Orthorhombic Mg3AsBi from first principles

This crystal was built from Cd3AsSb (Cmme; itself made from Cd3As2 by substitution) by replacing Sb by Bi, then replacing Cd by Mg.

How was it computed?
The geometry is from PBE (VASP, 450 eV cutoff) under symmetry constraints.

Computing times, on virtual CPUs of a shared server
Method | k-points | One run
PBE (VASP) | 5×5×5 | 2.5 min on 1 CPU
One run is the wall time to compute the 10-atom cell from scratch, at fixed geometry with those k-points, plus any analysis of its bands, orbitals and charges, which differs between methods.

A machine-learned potential finds that this structure, once disturbed, distorts and gains at least 59 meV per atom. The density of states is a broadened average over interpolated bands, and can be 20% or more from the value at the Fermi level itself.

What does the calculation predict?
Formation energy (eV/atom): PBE gives −0.279
Volume per atom (Å³): PBE gives 27.32
Density of states at E_F (states/eV per atom): PBE gives 0.27

It has no band gap in PBE, and the states at the Fermi level are mainly Bi p and Mg s. The machine-learned potential MACE-MPA-0 has no result, as it relaxes the parent to another structure.

Where are the atoms?
The crystal is orthorhombic (Cmme). Its primitive cell in JSON:
{"lattice_angstrom": [[4.2112, -4.9479, 0.0], [4.2112, 4.9479, 0.0], [0.0, 0.0, 6.5553]], "species": ["As", "As", "Mg", "Mg", "Mg", "Mg", "Mg", "Mg", "Bi", "Bi"], "fractional": [[0.0, 0.0, 0.0], [0.5, 0.5, 0.0], [0.75, 0.75, 0.2523], [0.25, 0.75, 0.8437], [0.25, 0.25, 0.7477], [0.75, 0.25, 0.1563], [0.75, 0.75, 0.7477], [0.25, 0.25, 0.2523], [0.0, 0.5, 0.5], [0.5, 0.0, 0.5]]}